Crystal record: MnFePd2 (I4/mmm)

MnFePd2 was built from TiFePt2 (I4/mmm) by replacing Pt by Pd, then replacing Ti by Mn.

How was it computed?
Structure relaxed by r2SCAN in our DFT code. Relaxed separately: the hybrid HSE06 (our DFT code) and PBEsol (our DFT code).

Computing times, on virtual CPUs of a shared AMD EPYC server
Method | k-points | One run
r2SCAN (our DFT code) | 12×12×12 | 1.9 min on 1 CPU
PBEsol (our DFT code) | 12×12×12 | 53 s on 1 CPU
r2SCAN (our DFT code, second run) | 12×12×12 | 63 s on 1 CPU
r2SCAN-L (VASP) | 12×12×12 | not given
HSE06 (our DFT code) | 10×10×10 | 65 s on 12 CPUs
RPA@PBEsol (VASP) | n/a | not given
PBEsol+DMFT (w2dynamics) | 16×16×16 | not given
One run is the wall time to compute the 4-atom cell from scratch, at fixed geometry with those k-points, plus any analysis of its bands, orbitals and charges, which differs between methods. The RPA's time for a cell covers about twenty starts of its program, on the primitive cell and several k-meshes, which count as one run. DMFT's k-points and times are for primitive cells, which can have fewer atoms, and one run covers its bands and all the iterations of its loop.

r2SCAN tends to overstate a metal's moments. The formation energy's elemental references include antiferromagnetic fcc Mn. HSE06 tends to make a metal's bands too wide and its moments too large, so a GGA is often nearer to measurement. The density of states is a broadened average over interpolated bands, and can be 20% or more from the value at the Fermi level itself. Bulk MnFePd2 was computed with parallel spins. At its relaxed geometry under PBEsol, the lower of two antiparallel starts ends about 135 meV per magnetic atom lower, so the moment, gap and stability given are not the ground state's.

What does the calculation predict?
Formation energy (eV/atom): r2SCAN gives −0.253, HSE06 gives −0.459, PBEsol gives −0.009
Spin moment per atom (μB): r2SCAN gives 2.04, HSE06 gives 2.11, PBEsol gives 1.85
Volume per atom (Å³): r2SCAN gives 14.51, HSE06 gives 14.86, PBEsol gives 13.70
Bulk modulus (GPa): r2SCAN gives 155, PBEsol gives 168
Density of states at E_F (states/eV per atom): r2SCAN gives 0.57, HSE06 gives 0.41, PBEsol gives 0.93
Shear modulus (GPa): r2SCAN gives 56, PBEsol gives 67

It has no band gap in r2SCAN, and the states at the Fermi level are mainly Fe d and Pd d. It has none in HSE06 either. Dynamical mean-field theory (PBEsol+DMFT in w2dynamics; U = 6.6 eV and J = 0.82 eV on Fe d; U = 6 eV and J = 0.76 eV on Mn d; U = 5.1 eV and J = 0.7 eV on Pd d) describes the paramagnet at 600 K. Such results depend on U and J. The paramagnet is a metal whose carriers scatter strongly off the large moments of Mn and Fe, so no mass enhancement is given. It has unscreened d moments of up to 4.0 μB.

What is known of its stability?
At 0 K, PBEsol finds no imaginary vibration at the zone centre, though HSE06 finds it unstable against strain. The RPA's numerical error is about 5 meV per atom in a crystal with a clear gap and 15 in one without (40 in a magnetic metal), or at times three times that, so it doesn't resolve smaller differences. Its formation energies count from magnetic elements whose own energies can be 0.1 to 0.2 eV per atom off. In RPA@PBEsol (VASP), at the r2SCAN geometry and so with some strain energy, this crystal's formation energy from the elements is −0.268 eV/atom.

Where are the atoms?
The crystal is tetragonal (I4/mmm). Its primitive cell in POSCAR format:
MnFePd2
1.0
-2.0333 2.0333 3.5085
2.0333 -2.0333 3.5085
2.0333 2.0333 -3.5085
Mn Fe Pd
1 1 2
Direct
0 0 0
0.5 0.5 0
0.75 0.25 0.5
0.25 0.75 0.5